Relaxed structures: Pt2Ge

In Pt2Ge, a fraction x of the Pt atoms was replaced by Pd. Every composition used one cell of 9 atoms with 6 of these sites, and the atoms and the lattice relaxed.

Pt2Ge (P-62m), relaxed in r2SCAN (our DFT code):
{"group": "P-62m", "cell": {"a": 6.721, "c": 3.56}, "sites": [["Ge", "1a", 0, 0, 0], ["Ge", "2d", "1/3", "2/3", 0.5], ["Pt", "3f", 0, 0.3787, 0], ["Pt", "3g", 0, 0.7178, 0.5]]}

Pt2Ge (P-62m), relaxed in PBEsol (our DFT code):
{"group": "P-62m", "cell": {"a": 6.75, "c": 3.47}, "sites": [["Ge", "1a", 0, 0, 0], ["Ge", "2d", "1/3", "2/3", 0.5], ["Pt", "3f", 0, 0.3778, 0], ["Pt", "3g", 0, 0.7161, 0.5]]}

Pt2Ge (P-62m), relaxed in vdW-DF2 (VASP):
{"group": "P-62m", "cell": {"a": 7.083, "c": 3.728}, "sites": [["Ge", "1a", 0, 0, 0], ["Ge", "2d", "1/3", "2/3", 0.5], ["Pt", "3f", 0, 0.3609, 0], ["Pt", "3g", 0, 0.6995, 0.5]]}

Pt2Ge (P-62m), relaxed in r2SCAN+SOC (our DFT code):
{"group": "P-62m", "cell": {"a": 6.722, "c": 3.556}, "sites": [["Ge", "1a", 0, 0, 0], ["Ge", "2d", "1/3", "2/3", 0.5], ["Pt", "3f", 0, 0.378, 0], ["Pt", "3g", 0, 0.7172, 0.5]]}

Pt2Ge (P-62m), relaxed in HSE06 (our DFT code):
{"group": "P-62m", "cell": {"a": 6.695, "c": 3.545}, "sites": [["Ge", "1a", 0, 0, 0], ["Ge", "2d", "1/3", "2/3", 0.5], ["Pt", "3f", 0, 0.3832, 0], ["Pt", "3g", 0, 0.7221, 0.5]]}

Pt2Ge (P-62m), relaxed in HISS+SOC (our DFT code):
{"group": "P-62m", "cell": {"a": 6.64, "c": 3.555}, "sites": [["Ge", "1a", 0, 0, 0], ["Ge", "2d", "1/3", "2/3", 0.5], ["Pt", "3f", 0, 0.3848, 0], ["Pt", "3g", 0, 0.7239, 0.5]]}

Pt2Ge (P-62m), relaxed in LDA (SIESTA):
{"group": "P-62m", "cell": {"a": 6.76, "c": 3.419}, "sites": [["Ge", "1a", 0, 0, 0], ["Ge", "2d", "1/3", "2/3", 0.5], ["Pt", "3f", 0, 0.3797, 0], ["Pt", "3g", 0, 0.7169, 0.5]]}

PdPt5Ge3 (Amm2), relaxed in r2SCAN (our DFT code):
{"group": "Amm2", "cell": {"a": 3.633, "b": 11.557, "c": 6.611}, "sites": [["Ge", "2a", 0, 0, 0.0021], ["Ge", "4e", 0.5, 0.1689, 0.5028], ["Pd", "2a", 0, 0, 0.3902], ["Pt", "2b", 0.5, 0, 0.7268], ["Pt", "4d", 0, 0.1911, 0.7986], ["Pt", "4e", 0.5, 0.1352, 0.1391]]}

PdPt5Ge3 (Amm2), relaxed in r2SCAN+SOC (our DFT code):
{"group": "Amm2", "cell": {"a": 3.646, "b": 11.521, "c": 6.603}, "sites": [["Ge", "2a", 0, 0, 0.0025], ["Ge", "4e", 0.5, 0.1687, 0.5025], ["Pd", "2a", 0, 0, 0.3909], ["Pt", "2b", 0.5, 0, 0.7279], ["Pt", "4d", 0, 0.191, 0.7979], ["Pt", "4e", 0.5, 0.1351, 0.1389]]}

Pd4Pt2Ge3 (Amm2), relaxed in PBEsol (our DFT code):
{"group": "Amm2", "cell": {"a": 3.558, "b": 11.461, "c": 6.599}, "sites": [["Ge", "2a", 0, 0, 0.0022], ["Ge", "4e", 0.5, 0.1658, 0.5009], ["Pd", "2a", 0, 0, 0.3974], ["Pd", "2b", 0.5, 0, 0.7351], ["Pd", "4d", 0, 0.1942, 0.7981], ["Pt", "4e", 0.5, 0.1346, 0.1336]]}

Pd4Pt2Ge3 (Amm2), relaxed in vdW-DF2 (VASP):
{"group": "Amm2", "cell": {"a": 3.816, "b": 11.988, "c": 6.868}, "sites": [["Ge", "2a", 0, 0, 0.0078], ["Ge", "4e", 0.5, 0.1657, 0.5019], ["Pd", "2a", 0, 0, 0.3997], ["Pd", "2b", 0.5, 0, 0.7372], ["Pd", "4d", 0, 0.1905, 0.7903], ["Pt", "4e", 0.5, 0.1362, 0.1355]]}

Pd4Pt2Ge3 (Amm2), relaxed in r2SCAN+SOC (our DFT code):
{"group": "Amm2", "cell": {"a": 3.636, "b": 11.432, "c": 6.597}, "sites": [["Ge", "2a", 0, 0, 0.0043], ["Ge", "4e", 0.5, 0.1661, 0.5007], ["Pd", "2a", 0, 0, 0.4001], ["Pd", "2b", 0.5, 0, 0.7373], ["Pd", "4d", 0, 0.1939, 0.795], ["Pt", "4e", 0.5, 0.1338, 0.1335]]}

Pd4Pt2Ge3 (Amm2), relaxed in HSE06 (our DFT code):
{"group": "Amm2", "cell": {"a": 3.591, "b": 11.456, "c": 6.607}, "sites": [["Ge", "2a", 0, 0, 0.0029], ["Ge", "4e", 0.5, 0.1661, 0.5008], ["Pd", "2a", 0, 0, 0.3991], ["Pd", "2b", 0.5, 0, 0.7364], ["Pd", "4d", 0, 0.1947, 0.7967], ["Pt", "4e", 0.5, 0.1338, 0.1333]]}

Pd4Pt2Ge3 (Amm2), relaxed in HISS+SOC (our DFT code):
{"group": "Amm2", "cell": {"a": 3.591, "b": 11.378, "c": 6.577}, "sites": [["Ge", "2a", 0, 0, 0.0032], ["Ge", "4e", 0.5, 0.1662, 0.5004], ["Pd", "2a", 0, 0, 0.4002], ["Pd", "2b", 0.5, 0, 0.7372], ["Pd", "4d", 0, 0.1953, 0.7964], ["Pt", "4e", 0.5, 0.1333, 0.1329]]}

Pd4Pt2Ge3 (Amm2), relaxed in LDA (SIESTA):
{"group": "Amm2", "cell": {"a": 3.464, "b": 11.521, "c": 6.628}, "sites": [["Ge", "2a", 0, 0, 0.0016], ["Ge", "4e", 0.5, 0.1654, 0.501], ["Pd", "2a", 0, 0, 0.3956], ["Pd", "2b", 0.5, 0, 0.7323], ["Pd", "4d", 0, 0.1934, 0.7994], ["Pt", "4e", 0.5, 0.1361, 0.1348]]}

Pd5PtGe3 (Amm2), relaxed in r2SCAN (our DFT code):
{"group": "Amm2", "cell": {"a": 3.581, "b": 11.482, "c": 6.632}, "sites": [["Ge", "2a", 0, 0, 0.0046], ["Ge", "4e", 0.5, 0.1669, 0.5005], ["Pd", "2a", 0, 0, 0.6106], ["Pd", "4d", 0, 0.2014, 0.1897], ["Pd", "4e", 0.5, 0.1323, 0.8675], ["Pt", "2b", 0.5, 0, 0.2694]]}

Pd5PtGe3 (Amm2), relaxed in r2SCAN+SOC (our DFT code):
{"group": "Amm2", "cell": {"a": 3.585, "b": 11.482, "c": 6.624}, "sites": [["Ge", "2a", 0, 0, 0.0048], ["Ge", "4e", 0.5, 0.1669, 0.5003], ["Pd", "2a", 0, 0, 0.6102], ["Pd", "4d", 0, 0.2014, 0.1899], ["Pd", "4e", 0.5, 0.1322, 0.8677], ["Pt", "2b", 0.5, 0, 0.2692]]}

Pd2Ge (P-62m), relaxed in r2SCAN (our DFT code):
{"group": "P-62m", "cell": {"a": 6.708, "c": 3.47}, "sites": [["Ge", "1a", 0, 0, 0], ["Ge", "2d", "1/3", "2/3", 0.5], ["Pd", "3f", 0, 0.3919, 0], ["Pd", "3g", 0, 0.7314, 0.5]]}

Pd2Ge (P-62m), relaxed in vdW-DF2 (VASP):
{"group": "P-62m", "cell": {"a": 6.971, "c": 3.681}, "sites": [["Ge", "1a", 0, 0, 0], ["Ge", "2d", "1/3", "2/3", 0.5], ["Pd", "3f", 0, 0.3915, 0], ["Pd", "3g", 0, 0.7308, 0.5]]}

Pd2Ge (P-62m), relaxed in r2SCAN+SOC (our DFT code):
{"group": "P-62m", "cell": {"a": 6.706, "c": 3.472}, "sites": [["Ge", "1a", 0, 0, 0], ["Ge", "2d", "1/3", "2/3", 0.5], ["Pd", "3f", 0, 0.3919, 0], ["Pd", "3g", 0, 0.7315, 0.5]]}

Pd2Ge (P-62m), relaxed in HSE06 (our DFT code):
{"group": "P-62m", "cell": {"a": 6.705, "c": 3.444}, "sites": [["Ge", "1a", 0, 0, 0], ["Ge", "2d", "1/3", "2/3", 0.5], ["Pd", "3f", 0, 0.3925, 0], ["Pd", "3g", 0, 0.7318, 0.5]]}

Pd2Ge (P-62m), relaxed in HISS+SOC (our DFT code):
{"group": "P-62m", "cell": {"a": 6.678, "c": 3.438}, "sites": [["Ge", "1a", 0, 0, 0], ["Ge", "2d", "1/3", "2/3", 0.5], ["Pd", "3f", 0, 0.3935, 0], ["Pd", "3g", 0, 0.7328, 0.5]]}

Pd2Ge (P-62m), relaxed in LDA (SIESTA):
{"group": "P-62m", "cell": {"a": 6.706, "c": 3.332}, "sites": [["Ge", "1a", 0, 0, 0], ["Ge", "2d", "1/3", "2/3", 0.5], ["Pd", "3f", 0, 0.389, 0], ["Pd", "3g", 0, 0.7271, 0.5]]}
